Relaxed structures: IrCo3

In IrCo3, a fraction x of the Ir atoms was replaced by Rh. Every composition used one cell of 12 atoms with 3 of these sites, and the atoms and the lattice relaxed.

IrCo3 (P-6m2), spin-polarized, relaxed in revPBE (SIESTA):
{"group": "P-6m2", "cell": {"a": 2.632, "c": 8.252}, "sites": [["Co", "1a", 0, 0, 0], ["Co", "2h", "1/3", "2/3", 0.2395], ["Ir", "1b", 0, 0, 0.5]]}

Ir2RhCo9 (P-62m), spin-polarized, relaxed in revPBE (SIESTA):
{"group": "P-62m", "cell": {"a": 4.545, "c": 8.257}, "sites": [["Co", "1a", 0, 0, 0], ["Co", "2c", "1/3", "2/3", 0], ["Co", "6i", 0, 0.6658, 0.2398], ["Ir", "2d", "1/3", "2/3", 0.5], ["Rh", "1b", 0, 0, 0.5]]}

IrRh2Co9 (P-62m), spin-polarized, relaxed in revPBE (SIESTA):
{"group": "P-62m", "cell": {"a": 4.532, "c": 8.262}, "sites": [["Co", "1a", 0, 0, 0], ["Co", "2c", "1/3", "2/3", 0], ["Co", "6i", 0, 0.6673, 0.24], ["Ir", "1b", 0, 0, 0.5], ["Rh", "2d", "1/3", "2/3", 0.5]]}

RhCo3 (P-6m2), spin-polarized, relaxed in revPBE (SIESTA):
{"group": "P-6m2", "cell": {"a": 2.61, "c": 8.266}, "sites": [["Co", "1a", 0, 0, 0], ["Co", "2h", "1/3", "2/3", 0.24], ["Rh", "1b", 0, 0, 0.5]]}
